Relaxed structures: Ba2YZrO6

Biaxial strain was applied to Ba2YZrO6 in the (010) plane. Positive strain is tensile. Indices refer to the conventional cell of the ordered crystal (C2/m). The atoms and the rest of the lattice relaxed, so that the only stress is the imposed one.

Ba2YZrO6 (C2/m), +0.75% biaxial strain in the (010) plane, relaxed in r2SCAN (VASP):
{"group": "C2/m", "cell": {"a": 10.597, "b": 6.034, "c": 6.155, "beta": 125.37}, "sites": [["Ba", "4i", 0.2491, 0, 0.7461], ["O", "4i", 0.2411, 0.5, 0.7973], ["O", "8j", 0.0302, 0.2571, 0.2897], ["Y", "2a", 0, 0, 0], ["Zr", "2d", 0, 0.5, 0.5]]}

Ba2YZrO6 (C2/m), +0.75% biaxial strain in the (010) plane, relaxed in PBEsol (VASP):
{"group": "C2/m", "cell": {"a": 10.503, "b": 5.975, "c": 6.115, "beta": 125.36}, "sites": [["Ba", "4i", 0.249, 0, 0.744], ["O", "4i", 0.2412, 0.5, 0.8069], ["O", "8j", 0.0362, 0.2565, 0.2957], ["Y", "2a", 0, 0, 0], ["Zr", "2d", 0, 0.5, 0.5]]}

Ba2YZrO6 (C2/m), +1.5% biaxial strain in the (010) plane, relaxed in r2SCAN (VASP):
{"group": "C2/m", "cell": {"a": 10.676, "b": 5.999, "c": 6.201, "beta": 125.37}, "sites": [["Ba", "4i", 0.2486, 0, 0.7459], ["O", "4i", 0.2409, 0.5, 0.7953], ["O", "8j", 0.0295, 0.2566, 0.2896], ["Y", "2a", 0, 0, 0], ["Zr", "2d", 0, 0.5, 0.5]]}

Ba2YZrO6 (C2/m), +1.5% biaxial strain in the (010) plane, relaxed in PBEsol (VASP):
{"group": "C2/m", "cell": {"a": 10.581, "b": 5.939, "c": 6.161, "beta": 125.36}, "sites": [["Ba", "4i", 0.2486, 0, 0.744], ["O", "4i", 0.2409, 0.5, 0.8055], ["O", "8j", 0.0359, 0.2561, 0.2959], ["Y", "2a", 0, 0, 0], ["Zr", "2d", 0, 0.5, 0.5]]}

Ba2YZrO6 (C2/m), +2.25% biaxial strain in the (010) plane, relaxed in r2SCAN (VASP):
{"group": "C2/m", "cell": {"a": 10.755, "b": 5.964, "c": 6.247, "beta": 125.37}, "sites": [["Ba", "4i", 0.248, 0, 0.7456], ["O", "4i", 0.2406, 0.5, 0.7932], ["O", "8j", 0.0288, 0.2561, 0.2894], ["Y", "2a", 0, 0, 0], ["Zr", "2d", 0, 0.5, 0.5]]}

Ba2YZrO6 (C2/m), +2.25% biaxial strain in the (010) plane, relaxed in PBEsol (VASP):
{"group": "C2/m", "cell": {"a": 10.66, "b": 5.902, "c": 6.206, "beta": 125.36}, "sites": [["Ba", "4i", 0.2481, 0, 0.7437], ["O", "4i", 0.2406, 0.5, 0.8039], ["O", "8j", 0.0356, 0.2556, 0.296], ["Y", "2a", 0, 0, 0], ["Zr", "2d", 0, 0.5, 0.5]]}

Ba2YZrO6 (C2/m), +2.25% biaxial strain in the (010) plane, other dimensions held, relaxed in r2SCAN (VASP):
{"group": "C2/m", "cell": {"a": 10.755, "b": 6.07, "c": 6.247, "beta": 125.37}, "sites": [["Ba", "4i", 0.2482, 0, 0.7458], ["O", "4i", 0.2407, 0.5, 0.7891], ["O", "8j", 0.026, 0.257, 0.2863], ["Y", "2a", 0, 0, 0], ["Zr", "2d", 0, 0.5, 0.5]]}

Ba2YZrO6 (C2/m), +2.25% biaxial strain in the (010) plane, other dimensions held, relaxed in PBEsol (VASP):
{"group": "C2/m", "cell": {"a": 10.66, "b": 6.012, "c": 6.206, "beta": 125.36}, "sites": [["Ba", "4i", 0.2481, 0, 0.7433], ["O", "4i", 0.2407, 0.5, 0.8009], ["O", "8j", 0.0333, 0.2564, 0.2936], ["Y", "2a", 0, 0, 0], ["Zr", "2d", 0, 0.5, 0.5]]}
